Relaxed structures: Ba2ZrTiO6

In Ba2ZrTiO6, every Ba atom was replaced by Mg, Ca, Sr or Pb. Each began in the structure of Ba2ZrTiO6, and the atoms and the lattice relaxed within its symmetry.

Pb2ZrTiO6 (Fm-3m), held on the lattice of Ba2ZrTiO6, relaxed in PBEsol (GPAW):
{"group": "Fm-3m", "cell": {"a": 8.154}, "sites": [["O", "24e", 0, 0, 0.243], ["Pb", "8c", 0.25, 0.25, 0.25], ["Ti", "4a", 0, 0, 0], ["Zr", "4b", 0, 0, 0.5]]}
